Relaxed structures: TaWC2

Biaxial strain was applied to TaWC2 in the (10-10) plane. Positive strain is tensile. Indices refer to the conventional cell of the ordered crystal (R-3m). On the cubic axes of the simpler crystal in which Ta and W aren't told apart, (10-10) is of the type {211}. The atoms and the rest of the lattice relaxed, so that the only stress is the imposed one.

TaWC2 (R-3m), -1.5% biaxial strain in the (10-10) plane, relaxed in PBE (VASP):
{"group": "C2/m", "cell": {"a": 5.494, "b": 3.088, "c": 5.336, "beta": 109.64}, "sites": [["C", "4i", 0.249, 0, 0.7464], ["Ta", "2a", 0, 0, 0], ["W", "2d", 0, 0.5, 0.5]]}

TaWC2 (R-3m), -3% biaxial strain in the (10-10) plane, relaxed in PBE (VASP):
{"group": "C2/m", "cell": {"a": 5.568, "b": 3.041, "c": 5.259, "beta": 109.75}, "sites": [["C", "4i", 0.2491, 0, 0.7463], ["Ta", "2a", 0, 0, 0], ["W", "2d", 0, 0.5, 0.5]]}

TaWC2 (R-3m), -4.5% biaxial strain in the (10-10) plane, relaxed in PBE (VASP):
{"group": "C2/m", "cell": {"a": 5.649, "b": 2.994, "c": 5.182, "beta": 109.91}, "sites": [["C", "4i", 0.2491, 0, 0.7462], ["Ta", "2a", 0, 0, 0], ["W", "2d", 0, 0.5, 0.5]]}

TaWC2 (R-3m), -4.5% biaxial strain in the (10-10) plane, other dimensions held, relaxed in PBE (VASP):
{"group": "C2/m", "cell": {"a": 5.429, "b": 2.994, "c": 5.198, "beta": 110.37}, "sites": [["C", "4i", 0.249, 0, 0.7463], ["Ta", "2a", 0, 0, 0], ["W", "2d", 0, 0.5, 0.5]]}
